Relaxed structures: CdGa2O4

In CdGa2O4, every Ga atom was replaced by Al or In. Each began in the structure of CdGa2O4, and the atoms and the lattice relaxed within its symmetry.

CdGa2O4 (P-42m), relaxed in PBEsol (our DFT code):
{"group": "P-42m", "cell": {"a": 4.34, "c": 5.206}, "sites": [["Cd", "1a", 0, 0, 0], ["Ga", "2f", 0, 0.5, 0.5], ["O", "4n", 0.2499, 0.2499, 0.2983]]}

CdGa2O4 (P-42m), relaxed in LDA (Quantum ESPRESSO):
{"group": "P-42m", "cell": {"a": 4.294, "c": 5.146}, "sites": [["Cd", "1a", 0, 0, 0], ["Ga", "2f", 0, 0.5, 0.5], ["O", "4n", 0.2507, 0.2507, 0.2973]]}

CdAl2O4 (P-42m), relaxed in r2SCAN (our DFT code):
{"group": "P-42m", "cell": {"a": 4.223, "c": 5.132}, "sites": [["Al", "2f", 0, 0.5, 0.5], ["Cd", "1a", 0, 0, 0], ["O", "4n", 0.2491, 0.2491, 0.3136]]}

CdAl2O4 (P-42m), relaxed in PBEsol (our DFT code):
{"group": "P-42m", "cell": {"a": 4.233, "c": 5.102}, "sites": [["Al", "2f", 0, 0.5, 0.5], ["Cd", "1a", 0, 0, 0], ["O", "4n", 0.2499, 0.2499, 0.3112]]}

CdAl2O4 (P-42m), relaxed in LDA (Quantum ESPRESSO):
{"group": "P-42m", "cell": {"a": 4.197, "c": 5.043}, "sites": [["Al", "2f", 0, 0.5, 0.5], ["Cd", "1a", 0, 0, 0], ["O", "4n", 0.2504, 0.2504, 0.3102]]}

CdIn2O4 (P-42m), unstable to distortion according to a learned potential, relaxed in r2SCAN (our DFT code):
{"group": "P-42m", "cell": {"a": 4.863, "c": 5.162}, "sites": [["Cd", "1a", 0, 0, 0], ["In", "2f", 0, 0.5, 0.5], ["O", "4n", 0.2398, 0.2398, 0.2799]]}

CdIn2O4 (P-42m), unstable to distortion according to a learned potential, relaxed in PBEsol (our DFT code):
{"group": "P-42m", "cell": {"a": 4.852, "c": 5.142}, "sites": [["Cd", "1a", 0, 0, 0], ["In", "2f", 0, 0.5, 0.5], ["O", "4n", 0.2411, 0.2411, 0.2771]]}

CdIn2O4 (P-42m), unstable to distortion according to a learned potential, relaxed in LDA (Quantum ESPRESSO):
{"group": "P-42m", "cell": {"a": 4.797, "c": 5.054}, "sites": [["Cd", "1a", 0, 0, 0], ["In", "2f", 0, 0.5, 0.5], ["O", "4n", 0.2422, 0.2422, 0.2768]]}

CdAl2O4 (P-42m), held on the lattice of CdGa2O4, relaxed in r2SCAN (our DFT code):
{"group": "P-42m", "cell": {"a": 4.336, "c": 5.231}, "sites": [["Al", "2f", 0, 0.5, 0.5], ["Cd", "1a", 0, 0, 0], ["O", "4n", 0.2449, 0.2449, 0.3197]]}

CdAl2O4 (P-42m), held on the lattice of CdGa2O4, relaxed in PBEsol (our DFT code):
{"group": "P-42m", "cell": {"a": 4.34, "c": 5.206}, "sites": [["Al", "2f", 0, 0.5, 0.5], ["Cd", "1a", 0, 0, 0], ["O", "4n", 0.2454, 0.2454, 0.3173]]}

CdAl2O4 (P-42m), held on the lattice of CdGa2O4, relaxed in LDA (Quantum ESPRESSO):
{"group": "P-42m", "cell": {"a": 4.294, "c": 5.147}, "sites": [["Al", "2f", 0, 0.5, 0.5], ["Cd", "1a", 0, 0, 0], ["O", "4n", 0.2457, 0.2457, 0.316]]}
